Relaxed structures: WTaS2Se2

One point defect at a time was put into WTaS2Se2: Se-on-S antisite; Se vacancy; Li interstitial. The perfect cell has 24 atoms. Its lattice was held, and the atoms relaxed.

A neutral Se-on-S antisite in WTaS2Se2 (P-6m2), 24-atom cell, relaxed in PBE+D3(BJ) (VASP):
{"group": "P3m1", "cell": {"a": 6.567, "c": 12.415}, "sites": [["S", "1a", 0, 0, 0.3772], ["S", "3d", 0.0002, 0.5001, 0.6213], ["S", "3d", 0.5004, 0.0008, 0.3745], ["Se", "1a", 0, 0, 0.6341], ["Se", "1c", "2/3", "1/3", 0.1405], ["Se", "1c", "2/3", "1/3", 0.8609], ["Se", "3d", 0.1666, 0.3332, 0.1402], ["Se", "3d", 0.167, 0.334, 0.8614], ["Ta", "1a", 0, 0, 0.0006], ["Ta", "3d", 0.5003, 0.0006, 0.0009], ["W", "1c", "2/3", "1/3", 0.4982], ["W", "3d", 0.1684, 0.3368, 0.4979]]}

A neutral Se vacancy in WTaS2Se2 (P-6m2), 24-atom cell, relaxed in PBE+D3(BJ) (VASP):
{"group": "P3m1", "cell": {"a": 6.567, "c": 12.415}, "sites": [["S", "1b", "1/3", "2/3", 0.3766], ["S", "1b", "1/3", "2/3", 0.6233], ["S", "3d", 0.3328, 0.1664, 0.3767], ["S", "3d", 0.334, 0.167, 0.6232], ["Se", "1a", 0, 0, 0.8497], ["Se", "3d", 0.5012, 0.0024, 0.1381], ["Se", "3d", 0.5026, 0.0052, 0.8647], ["Ta", "1b", "1/3", "2/3", 0.9997], ["Ta", "3d", 0.3111, 0.1555, 0.0009], ["W", "1a", 0, 0, 0.5003], ["W", "3d", 0.0001, 0.5, 0.4999]]}

A neutral Li interstitial in WTaS2Se2 (P-6m2), 24-atom cell, relaxed in PBE+D3(BJ) (VASP):
{"group": "P3m1", "cell": {"a": 6.567, "c": 12.415}, "sites": [["Li", "1c", "2/3", "1/3", 0.2533], ["S", "1b", "1/3", "2/3", 0.3809], ["S", "1b", "1/3", "2/3", 0.6288], ["S", "3d", 0.3318, 0.1659, 0.382], ["S", "3d", 0.333, 0.1665, 0.6283], ["Se", "1a", 0, 0, 0.1372], ["Se", "1a", 0, 0, 0.8552], ["Se", "3d", 0.0055, 0.5028, 0.1338], ["Se", "3d", 0.5007, 0.0014, 0.8568], ["Ta", "1b", "1/3", "2/3", 0.9936], ["Ta", "3d", 0.329, 0.1645, 0.9954], ["W", "1a", 0, 0, 0.5049], ["W", "3d", 0.0013, 0.5006, 0.5051]]}
